Computed properties of Cd8SeSTe6 (Pm)

This crystal was modelled from Cd4STe3 (R3m; itself made from CdTe by substitution) by replacing 50% of the S by Se in an ordered pattern.

GPAW relaxed the cell in PBEsol, with GPAW's PBE PAW data sets, plane waves to 550 eV, Gaussian smearing of 0.02 eV. That geometry also served for the hybrid HSE06 (VASP). A copy was also relaxed with the machine-learned potential PET-OMAD-S.

Computing times, on virtual CPUs of a shared Intel Xeon server
Method | k-points | One run
PBEsol (GPAW) | 5×3×2 | 3 min on 4 CPUs
r2SCAN (VASP) | 5×3×2 | not given
HSE06 (VASP) | 3×2×1 | not given
TPSSh (VASP) | 3×2×1 | not given
PET-OMAD-S | n/a | under 1 s on 1 CPU
One run is the wall time to compute the 16-atom cell from scratch, at fixed geometry with those k-points, plus any analysis of its bands, orbitals and charges, which differs between methods.

Spin-orbit coupling is left out of the properties listed below, though the crystal holds Te. The formation energy's elemental references include the S8 molecule.

The crystal is monoclinic (Pm). Its primitive cell in fractional coordinates:
a, b, c = 4.491, 7.762, 14.865 Å; α, β, γ = 100.12°, 90°, 90°
Se 0 0.813 0.4408
S 0.5 0.3138 0.4396
Cd 0 0.0015 0.0051
Cd 0.5 0.5019 0.0049
Cd 0 0.7544 0.2616
Cd 0.5 0.2553 0.2667
Cd 0.5 0.0049 0.486
Cd 0 0.4858 0.4854
Cd 0 0.2484 0.747
Cd 0.5 0.7482 0.7445
Te 0 0.0673 0.1959
Te 0.5 0.5634 0.1952
Te 0.5 0.0606 0.6778
Te 0 0.5572 0.6769
Te 0 0.3123 0.937
Te 0.5 0.812 0.9357

At 0 K, PET-OMAD-S finds no imaginary vibration in a supercell of 32 atoms.

Band gap (eV): PBEsol gives 0.26, HSE06 gives 1.20
Formation energy (eV/atom): PBEsol gives −0.412, PET-OMAD-S gives −0.411
Volume per atom (Å³): PBEsol gives 31.88, PET-OMAD-S gives 32.17
Bulk modulus (GPa): PET-OMAD-S gives 43

The PBEsol gap is so narrow that the bands may be crossed or inverted. r2SCAN in the program VASP disagrees on the formation energy, giving −0.591 eV/atom.